Crystal record: AgNaS (Cmcm)

AgNaS was modelled from AgCuS (Pnma) by replacing Cu by Na.

Structure relaxed by PBEsol in the program VASP. Relaxed separately: the machine-learned potential PET-OMAD-S.

Computing times, on virtual CPUs of a shared server
Method | k-points | One run
PBEsol (VASP) | 4×8×5 | 3.8 min on 4 CPUs
PET-OMAD-S | n/a | under 1 s on 1 CPU
One run is the wall time to compute the 12-atom cell from scratch, at fixed geometry with those k-points, plus any analysis of its bands, orbitals and charges, which differs between methods.

The cell's proportions changed by 91% as it relaxed. The formation energy's elemental references include the S8 molecule.

The crystal is orthorhombic, Cmcm (No. 63), with a = 5.643 Å, b = 7.417 Å, c = 5.919 Å. Its sites are S 4c (0, 0.248, 3/4); Na 4c (0, 0.361, 1/4); Ag 4a (0, 0, 0).

Property | Method and value
Band gap (eV) | PBEsol gives 1.65
Formation energy (eV/atom) | PBEsol gives −0.574, PET-OMAD-S gives −0.567
Volume per atom (Å³) | PBEsol gives 20.64, PET-OMAD-S gives 20.56
Bulk modulus (GPa) | PET-OMAD-S gives 26
Harmonic-mean electron mass (m_e) | PBEsol gives 0.409
Harmonic-mean hole mass (m_e) | PBEsol gives 0.46

In PBEsol the valence edge is mainly Ag d and S p.

At 0 K, local-orbital AM05 in the program SIESTA finds no imaginary vibration at the zone centre.